Relaxed structures: Rb2LiIrF6

In Rb2LiIrF6, every Li atom was replaced by Na, K or Ag. Each began in the structure of Rb2LiIrF6, and the atoms and the lattice relaxed within its symmetry.

Rb2LiIrF6 (Fm-3m), relaxed in r2SCAN (VASP):
{"group": "Fm-3m", "cell": {"a": 8.238}, "sites": [["F", "24e", 0, 0, 0.2531], ["Ir", "4b", 0, 0, 0.5], ["Li", "4a", 0, 0, 0], ["Rb", "8c", 0.25, 0.25, 0.25]]}

Rb2LiIrF6 (Fm-3m), relaxed in PBEsol (Quantum ESPRESSO):
{"group": "Fm-3m", "cell": {"a": 8.228}, "sites": [["F", "24e", 0, 0, 0.2546], ["Ir", "4b", 0, 0, 0.5], ["Li", "4a", 0, 0, 0], ["Rb", "8c", 0.25, 0.25, 0.25]]}

Rb2LiIrF6 (Fm-3m), relaxed in rev-vdW-DF2 (VASP):
{"group": "Fm-3m", "cell": {"a": 8.271}, "sites": [["F", "24e", 0, 0, 0.2531], ["Ir", "4b", 0, 0, 0.5], ["Li", "4a", 0, 0, 0], ["Rb", "8c", 0.25, 0.25, 0.25]]}

Rb2LiIrF6 (Fm-3m), relaxed in ωB97X (VASP):
{"group": "Fm-3m", "cell": {"a": 8.307}, "sites": [["F", "24e", 0, 0, 0.2549], ["Ir", "4b", 0, 0, 0.5], ["Li", "4a", 0, 0, 0], ["Rb", "8c", 0.25, 0.25, 0.25]]}

Rb2LiIrF6 (Fm-3m), relaxed in LDA (SIESTA):
{"group": "Fm-3m", "cell": {"a": 8.037}, "sites": [["F", "24e", 0, 0, 0.2513], ["Ir", "4b", 0, 0, 0.5], ["Li", "4a", 0, 0, 0], ["Rb", "8c", 0.25, 0.25, 0.25]]}

Rb2NaIrF6 (Fm-3m), relaxed in r2SCAN (VASP):
{"group": "Fm-3m", "cell": {"a": 8.505}, "sites": [["F", "24e", 0, 0, 0.2619], ["Ir", "4b", 0, 0, 0.5], ["Na", "4a", 0, 0, 0], ["Rb", "8c", 0.25, 0.25, 0.25]]}

Rb2NaIrF6 (Fm-3m), relaxed in PBEsol (Quantum ESPRESSO):
{"group": "Fm-3m", "cell": {"a": 8.52}, "sites": [["F", "24e", 0, 0, 0.264], ["Ir", "4b", 0, 0, 0.5], ["Na", "4a", 0, 0, 0], ["Rb", "8c", 0.25, 0.25, 0.25]]}

Rb2NaIrF6 (Fm-3m), relaxed in rev-vdW-DF2 (VASP):
{"group": "Fm-3m", "cell": {"a": 8.545}, "sites": [["F", "24e", 0, 0, 0.2621], ["Ir", "4b", 0, 0, 0.5], ["Na", "4a", 0, 0, 0], ["Rb", "8c", 0.25, 0.25, 0.25]]}

Rb2NaIrF6 (Fm-3m), relaxed in ωB97X (VASP):
{"group": "Fm-3m", "cell": {"a": 8.574}, "sites": [["F", "24e", 0, 0, 0.2636], ["Ir", "4b", 0, 0, 0.5], ["Na", "4a", 0, 0, 0], ["Rb", "8c", 0.25, 0.25, 0.25]]}

Rb2NaIrF6 (Fm-3m), relaxed in LDA (SIESTA):
{"group": "Fm-3m", "cell": {"a": 8.302}, "sites": [["F", "24e", 0, 0, 0.2604], ["Ir", "4b", 0, 0, 0.5], ["Na", "4a", 0, 0, 0], ["Rb", "8c", 0.25, 0.25, 0.25]]}

Rb2KIrF6 (Fm-3m), unstable to distortion according to a learned potential, relaxed in r2SCAN (VASP):
{"group": "Fm-3m", "cell": {"a": 8.962}, "sites": [["F", "24e", 0, 0, 0.2748], ["Ir", "4b", 0, 0, 0.5], ["K", "4a", 0, 0, 0], ["Rb", "8c", 0.25, 0.25, 0.25]]}

Rb2KIrF6 (Fm-3m), unstable to distortion according to a learned potential, relaxed in PBEsol (Quantum ESPRESSO):
{"group": "Fm-3m", "cell": {"a": 8.926}, "sites": [["F", "24e", 0, 0, 0.2753], ["Ir", "4b", 0, 0, 0.5], ["K", "4a", 0, 0, 0], ["Rb", "8c", 0.25, 0.25, 0.25]]}

Rb2KIrF6 (Fm-3m), unstable to distortion according to a learned potential, relaxed in rev-vdW-DF2 (VASP):
{"group": "Fm-3m", "cell": {"a": 8.978}, "sites": [["F", "24e", 0, 0, 0.2744], ["Ir", "4b", 0, 0, 0.5], ["K", "4a", 0, 0, 0], ["Rb", "8c", 0.25, 0.25, 0.25]]}

Rb2KIrF6 (Fm-3m), unstable to distortion according to a learned potential, relaxed in ωB97X (VASP):
{"group": "Fm-3m", "cell": {"a": 8.988}, "sites": [["F", "24e", 0, 0, 0.2751], ["Ir", "4b", 0, 0, 0.5], ["K", "4a", 0, 0, 0], ["Rb", "8c", 0.25, 0.25, 0.25]]}

Rb2KIrF6 (Fm-3m), unstable to distortion according to a learned potential, relaxed in LDA (SIESTA):
{"group": "Fm-3m", "cell": {"a": 8.712}, "sites": [["F", "24e", 0, 0, 0.2724], ["Ir", "4b", 0, 0, 0.5], ["K", "4a", 0, 0, 0], ["Rb", "8c", 0.25, 0.25, 0.25]]}

Rb2AgIrF6 (Fm-3m), relaxed in r2SCAN (VASP):
{"group": "Fm-3m", "cell": {"a": 8.75}, "sites": [["Ag", "4a", 0, 0, 0], ["F", "24e", 0, 0, 0.2683], ["Ir", "4b", 0, 0, 0.5], ["Rb", "8c", 0.25, 0.25, 0.25]]}

Rb2AgIrF6 (Fm-3m), relaxed in PBEsol (Quantum ESPRESSO):
{"group": "Fm-3m", "cell": {"a": 8.708}, "sites": [["Ag", "4a", 0, 0, 0], ["F", "24e", 0, 0, 0.2684], ["Ir", "4b", 0, 0, 0.5], ["Rb", "8c", 0.25, 0.25, 0.25]]}

Rb2AgIrF6 (Fm-3m), relaxed in rev-vdW-DF2 (VASP):
{"group": "Fm-3m", "cell": {"a": 8.77}, "sites": [["Ag", "4a", 0, 0, 0], ["F", "24e", 0, 0, 0.2678], ["Ir", "4b", 0, 0, 0.5], ["Rb", "8c", 0.25, 0.25, 0.25]]}

Rb2AgIrF6 (Fm-3m), relaxed in ωB97X (VASP):
{"group": "Fm-3m", "cell": {"a": 8.83}, "sites": [["Ag", "4a", 0, 0, 0], ["F", "24e", 0, 0, 0.2707], ["Ir", "4b", 0, 0, 0.5], ["Rb", "8c", 0.25, 0.25, 0.25]]}

Rb2AgIrF6 (Fm-3m), relaxed in LDA (SIESTA):
{"group": "Fm-3m", "cell": {"a": 8.534}, "sites": [["Ag", "4a", 0, 0, 0], ["F", "24e", 0, 0, 0.2663], ["Ir", "4b", 0, 0, 0.5], ["Rb", "8c", 0.25, 0.25, 0.25]]}
